Crystal record: Hf2NbGa2 (P4/mbm)

Hf2NbGa2 was derived from Ta2NbGa2 (P4/mbm) by replacing Ta by Hf.

How was it computed?
Our DFT code relaxed the cell in r2SCAN, with our DFT code's soft PAW datasets, plane waves to 500 eV, Gaussian smearing of 0.1 eV. A copy was also relaxed with the hybrid HSE06 (our DFT code), PBEsol (our DFT code) and the machine-learned potential PET-OMat-S.

Computing times, on virtual CPUs of a shared AMD EPYC server
Method | k-points | One run
r2SCAN (our DFT code) | 5×5×10 | 83 s on 1 CPU
r2SCAN (VASP) | 5×5×10 | not given
PBEsol (our DFT code) | 5×5×10 | 50 s on 1 CPU
LAK (VASP) | 5×5×10 | not given
SCAN+rVV10 (VASP) | 5×5×10 | not given
HSE06 (our DFT code) | 5×5×10 | 48 s on 12 CPUs
HSEsol (our DFT code) | 5×5×10 | 63 s on 8 CPUs
PET-OMat-S | n/a | under 1 s on 1 CPU
PBEsol+DMFT (w2dynamics) | 10×6×6 | not given
One run is the wall time to compute the 10-atom cell from scratch, at fixed geometry with those k-points, plus any analysis of its bands, orbitals and charges, which differs between methods. DMFT's k-points and times are for primitive cells, which can have fewer atoms, and one run covers its bands and all the iterations of its loop.

HSE06 tends to make a metal's bands too wide and its moments too large, so a GGA is often nearer to measurement. The density of states is a broadened average over interpolated bands, and can be 20% or more from the value at the Fermi level itself.

Where are the atoms?
data_Hf2NbGa2
_symmetry_space_group_name_H-M 'P4/mbm'
_symmetry_Int_Tables_number 127
_cell_length_a 7.076
_cell_length_b 7.076
_cell_length_c 3.655
_cell_angle_alpha 90
_cell_angle_beta 90
_cell_angle_gamma 90
loop_
_atom_site_label
_atom_site_fract_x
_atom_site_fract_y
_atom_site_fract_z
Ga1 0.1246 0.3754 0.5
Nb1 0 0 0.5
Hf1 0.3219 0.1781 0

What does the calculation predict?
Property | r2SCAN | HSE06 | PBEsol | PET-OMat-S
Formation energy (eV/atom) | −0.494 | −0.477 | −0.460 | −0.418
Volume per atom (Å³) | 18.30 | 18.43 | 17.91 | 18.59
Bulk modulus (GPa) | 144 | 143 | 146 | 131
Density of states at E_F (states/eV per atom) | 0.79 | 0.65 | 0.85 | n/a
Shear modulus (GPa) | 91 | 93 | 89 | 69
Debye temperature from elasticity (K) | 365 | 370 | 360 | 321
Highest phonon at Γ (cm⁻¹) | n/a | 270 | 273 | 265

It has no band gap in r2SCAN, and the states at the Fermi level are mainly Nb d and Hf d. It has none in HSE06 or HSEsol either. Dynamical mean-field theory (PBEsol+DMFT in w2dynamics; U = 3 eV and J = 0.48 eV on Nb d) describes the paramagnet at 600 K. Such results depend on U and J. The paramagnet is a Fermi liquid. It has a mass enhancement of 1.1 and no large unscreened d moment.

What is known of its stability?
At 0 K, PBEsol finds no imaginary vibration at the zone centre.